Computed properties of TiMnPt2 (P4/mmm)

This crystal was modelled from ZrMnPt2 (P4/mmm) by replacing Zr by Ti.

Structure relaxed by PBEsol in the program VASP. Relaxed separately: the machine-learned potential PET-OMat-S.

Computing times, on virtual CPUs of a shared Intel Xeon server
Method | k-points | One run
PBEsol (VASP) | 10×10×10 | not given
MS2 (GPAW) | 10×10×10 | 2.8 min on 8 CPUs
SCAN+rVV10 (VASP) | 10×10×10 | not given
RPA@PBEsol (VASP) | n/a | not given
PET-OMat-S | n/a | under 1 s on 1 CPU
PBEsol+DMFT (w2dynamics) | 14×14×14 | not given
One run is the wall time to compute the 4-atom cell from scratch, at fixed geometry with those k-points, plus any analysis of its bands, orbitals and charges, which differs between methods. The RPA's time for a cell covers about twenty starts of its program, on the primitive cell and several k-meshes, which count as one run. DMFT's k-points and times are for primitive cells, which can have fewer atoms, and one run covers its bands and all the iterations of its loop.

The formation energy's elemental references include antiferromagnetic fcc Mn. The anisotropy is the energy with the spins across an axis, as a mean over such directions, less that with them along it. Here that axis is the crystal's main axis of symmetry. It is the spin-orbit part alone, with no dipolar or shape energy, for a perfectly ordered crystal at 0 K, from the magnetic force theorem on a finer k-mesh than the one listed (in the first method, 17×17×17). In tests on 17 metals, PBEsol gave the measured sign for 16, but came within a factor of two for only 10. Bulk TiMnPt2 was computed with parallel spins. At its relaxed geometry under PBEsol, the lower of two antiparallel starts ends about 50 meV per magnetic atom higher, and no other order was tried.

data_TiMnPt2
_symmetry_space_group_name_H-M 'P4/mmm'
_symmetry_Int_Tables_number 123
_cell_length_a 3.869
_cell_length_b 3.869
_cell_length_c 3.793
_cell_angle_alpha 90
_cell_angle_beta 90
_cell_angle_gamma 90
loop_
_atom_site_label
_atom_site_fract_x
_atom_site_fract_y
_atom_site_fract_z
Mn1 0.5 0.5 0
Ti1 0 0 0
Pt1 0 0.5 0.5

Method | Formation energy (eV/atom) | Spin moment per atom (μB) | Volume per atom (Å³) | Magnetocrystalline anisotropy (positive for an easy axis), in meV/atom
PBEsol | −0.733 | 0.68 | 14.20 | 0.518
PET-OMat-S | −0.737 | n/a | 14.26 | n/a

It has no band gap in PBEsol, and the states at the Fermi level are mainly Mn d, Ti d and Pt d. In GPAW, PBEsol gives a magnetocrystalline anisotropy (positive for an easy axis) of 0.473 meV/atom. Dynamical mean-field theory (PBEsol+DMFT in w2dynamics; U = 6 eV and J = 0.76 eV on Mn d; U = 3.7 eV and J = 0.57 eV on Ti d) describes the paramagnet at 600 K. Such results depend on U and J. The paramagnet is a bad metal, in which d electrons of Mn scatter too strongly to form quasiparticles, so it has no mass enhancement. It has unscreened d moments of up to 2.9 μB.

At 0 K, PBEsol finds no imaginary vibration at the zone centre. The RPA's numerical error is about 5 meV per atom in a crystal with a clear gap and 15 in one without (40 in a magnetic metal), or at times three times that, so it doesn't resolve smaller differences. Its formation energies count from magnetic elements whose own energies can be 0.1 to 0.2 eV per atom off. In RPA@PBEsol (VASP), at the PBEsol geometry and so with some strain energy, this crystal's formation energy from the elements is −0.793 eV/atom.